Relaxed structures: InGaS2

The amount of As in InGaS2 was varied, by putting it in place of one S atom (next to 3 Ga) in cells of 32 and 8 atoms. In each cell the atoms and the lattice relaxed.

As substituting for S (next to 3 Ga) in InGaS2 (P-3m1), 6.25% As, spin-polarized, relaxed in PBE+D3(BJ) (GPAW):
{"group": "P3m1", "cell": {"a": 7.524, "c": 15.624}, "sites": [["As", "1a", 0, 0, 0.0861], ["Ga", "1a", 0, 0, 0.8396], ["Ga", "1b", "1/3", "2/3", 0.1608], ["Ga", "3d", 0.0002, 0.5001, 0.8407], ["Ga", "3d", 0.3311, 0.1655, 0.1581], ["In", "1a", 0, 0, 0.6721], ["In", "1b", "1/3", "2/3", 0.3284], ["In", "3d", 0.0001, 0.5, 0.6727], ["In", "3d", 0.3372, 0.1686, 0.3269], ["S", "1a", 0, 0, 0.4043], ["S", "1b", "1/3", "2/3", 0.5932], ["S", "1b", "1/3", "2/3", 0.9064], ["S", "3d", 0.0005, 0.5003, 0.4086], ["S", "3d", 0.3324, 0.1662, 0.9059], ["S", "3d", 0.3337, 0.1669, 0.5931], ["S", "3d", 0.5003, 0.0005, 0.097]]}

As substituting for S (next to 3 Ga) in InGaS2 (P-3m1), 25% As, spin-polarized, relaxed in PBE+D3(BJ) (GPAW):
8
Lattice="3.8207 0 0 -1.9103 3.3088 0 0 0 15.4714" pbc="T T T"
As 1.91 1.103 1.417
Ga 0 2.206 2.434
In 0 2.206 5.074
S 1.91 1.103 6.293
S 0 2.206 9.197
In 1.91 1.103 10.406
Ga 1.91 1.103 13.032
S 0 2.206 14.033
